Relaxed structures: BaIr2BAs

Films of BaIr2BAs with (100) faces were cut to different thicknesses. Each has the bulk's composition, and bare surfaces. The in-plane lattice was held at the bulk's, and all atoms relaxed.

The (100) surface of BaIr2BAs (I4mm), 6.0 Å film, relaxed in r2SCAN:
15
Lattice="12.1658 0 0 0 3.9939 0 0 0 16.9715" pbc="T T F"
As 2.35 1.997 5.999
Ba 5.905 1.997 6.228
Ir 3.38 0 6.578
B 9.777 1.997 6.561
Ir 9.264 0 6.69
Ba 0.068 0 8.486
B 3.923 0 8.486
As 7.58 0 8.486
Ir 3.241 1.997 8.486
Ir 8.96 1.997 8.486
Ir 9.264 0 10.281
Ir 3.38 0 10.393
B 9.777 1.997 10.41
Ba 5.905 1.997 10.744
As 2.35 1.997 10.972

The (100) surface of BaIr2BAs (I4mm), 6.0 Å film, relaxed in PBEsol:
15
Lattice="11.9134 0 0 0 3.9716 0 0 0 16.9715" pbc="T T F"
As 2.242 1.986 6.067
Ba 5.824 1.986 6.227
Ir 3.329 0 6.594
B 9.575 1.986 6.567
Ir 9.047 0 6.693
Ba 0.035 0 8.486
B 3.959 0 8.486
As 7.35 0 8.486
Ir 3.229 1.986 8.486
Ir 8.752 1.986 8.486
Ir 9.047 0 10.278
Ir 3.329 0 10.377
B 9.575 1.986 10.404
Ba 5.824 1.986 10.744
As 2.242 1.986 10.904

The (100) surface of BaIr2BAs (I4mm), 7.9 Å film, relaxed in r2SCAN:
20
Lattice="12.1658 0 0 0 3.9939 0 0 0 18.9573" pbc="T T F"
As 2.586 1.997 5.977
Ba 6.112 1.997 6.236
B 9.532 1.997 6.515
Ir 3.595 0 6.66
Ir 9.048 0 6.712
Ba 12.159 0 7.836
Ir 3.276 1.997 8.5
B 3.973 0 8.629
Ir 9.001 1.997 8.552
As 7.605 0 8.737
As 1.522 1.997 10.221
B 10.056 1.997 10.329
Ir 2.919 0 10.405
Ir 9.359 0 10.457
Ba 6.076 1.997 11.122
Ir 2.965 1.997 12.245
Ir 9.678 1.997 12.297
B 3.449 0 12.442
Ba 0.029 0 12.721
As 8.669 0 12.98

The (100) surface of BaIr2BAs (I4mm), 7.9 Å film, relaxed in PBEsol:
20
Lattice="11.9134 0 0 0 3.9716 0 0 0 18.9573" pbc="T T F"
As 2.476 1.986 6.052
Ba 5.986 1.986 6.234
B 9.312 1.986 6.515
Ir 3.535 0 6.699
Ir 8.819 0 6.711
Ba 11.9 0 7.859
Ir 3.267 1.986 8.537
Ir 8.814 1.986 8.551
B 3.987 0 8.664
As 7.405 0 8.757
As 1.449 1.986 10.2
B 9.943 1.986 10.293
Ir 2.857 0 10.407
Ir 9.224 0 10.42
Ba 5.944 1.986 11.099
Ir 2.862 1.986 12.247
Ir 9.492 1.986 12.259
B 3.355 0 12.442
Ba 0.029 0 12.723
As 8.432 0 12.906

The (100) surface of BaIr2BAs (I4mm), 9.9 Å film, relaxed in r2SCAN:
25
Lattice="12.1658 0 0 0 3.9939 0 0 0 20.9431" pbc="T T F"
As 2.723 1.997 5.877
Ba 6.231 1.997 6.205
B 9.686 1.997 6.519
Ir 3.631 0 6.656
Ir 9.233 0 6.701
Ba 0.031 0 7.963
Ir 3.013 1.997 8.481
B 3.73 0 8.625
As 7.721 0 8.615
Ir 9.126 1.997 8.569
Ir 2.87 0 10.472
Ir 9.347 0 10.472
As 1.476 1.997 10.472
Ba 5.815 1.997 10.472
B 10.088 1.997 10.472
B 3.73 0 12.318
As 7.721 0 12.328
Ir 9.126 1.997 12.374
Ir 3.013 1.997 12.462
Ba 0.031 0 12.98
Ir 9.233 0 14.242
Ir 3.631 0 14.287
B 9.686 1.997 14.424
Ba 6.231 1.997 14.738
As 2.723 1.997 15.066

The (100) surface of BaIr2BAs (I4mm), 9.9 Å film, relaxed in PBEsol:
25
Lattice="11.9134 0 0 0 3.9716 0 0 0 20.9431" pbc="T T F"
As 2.61 1.986 5.906
Ba 6.1 1.986 6.257
B 9.466 1.986 6.535
Ir 3.556 0 6.677
Ir 9.003 0 6.723
Ba 0.047 0 7.944
Ir 2.938 1.986 8.497
B 3.675 0 8.649
Ir 8.974 1.986 8.593
As 7.559 0 8.683
Ir 2.772 0 10.472
Ir 9.268 0 10.472
As 1.363 1.986 10.472
Ba 5.676 1.986 10.472
B 10.009 1.986 10.472
B 3.675 0 12.295
As 7.559 0 12.26
Ir 2.938 1.986 12.446
Ir 8.974 1.986 12.35
Ba 0.047 0 13
Ir 9.003 0 14.221
Ir 3.556 0 14.266
B 9.466 1.986 14.408
Ba 6.1 1.986 14.686
As 2.61 1.986 15.037

The (100) surface of BaIr2BAs (I4mm), 11.9 Å film, relaxed in r2SCAN:
30
Lattice="12.1658 0 0 0 3.9939 0 0 0 22.9289" pbc="T T F"
As 2.694 1.997 5.859
Ba 6.192 1.997 6.181
Ir 3.621 0 6.609
B 9.75 1.997 6.576
Ir 9.283 0 6.725
Ba 0.097 0 7.93
Ir 3.212 1.997 8.446
As 7.617 0 8.525
B 3.892 0 8.578
Ir 9.037 1.997 8.578
As 1.689 1.997 10.342
Ir 3.09 0 10.476
Ir 9.094 0 10.497
B 9.916 1.997 10.454
Ba 5.939 1.997 10.585
Ba 12.022 0 12.344
Ir 3.012 1.997 12.432
B 3.833 0 12.475
Ir 9.173 1.997 12.453
As 7.772 0 12.586
Ir 2.954 0 14.35
As 1.534 1.997 14.404
B 9.975 1.997 14.351
Ir 9.295 0 14.483
Ba 6.18 1.997 14.999
Ir 3.2 1.997 16.204
Ir 9.704 1.997 16.32
B 3.667 0 16.353
Ba 0.109 0 16.748
As 8.777 0 17.07

The (100) surface of BaIr2BAs (I4mm), 11.9 Å film, relaxed in PBEsol:
30
Lattice="11.9134 0 0 0 3.9716 0 0 0 22.9289" pbc="T T F"
As 2.533 1.986 5.929
Ba 6.031 1.986 6.213
Ir 3.529 0 6.638
B 9.556 1.986 6.592
Ir 9.053 0 6.721
Ba 0.089 0 7.976
As 7.415 0 8.544
Ir 3.182 1.986 8.476
B 3.9 0 8.6
Ir 8.852 1.986 8.582
As 1.641 1.986 10.352
Ir 3.051 0 10.488
Ir 8.931 0 10.489
B 9.752 1.986 10.452
Ba 5.844 1.986 10.601
Ba 11.801 0 12.328
Ir 2.974 1.986 12.44
Ir 9.007 1.986 12.441
B 3.795 0 12.477
As 7.597 0 12.577
Ir 2.895 0 14.347
B 9.857 1.986 14.329
As 1.458 1.986 14.385
Ir 9.139 0 14.453
Ba 6.046 1.986 14.953
Ir 3.096 1.986 16.208
B 3.599 0 16.337
Ir 9.485 1.986 16.291
Ba 0.075 0 16.716
As 8.49 0 17
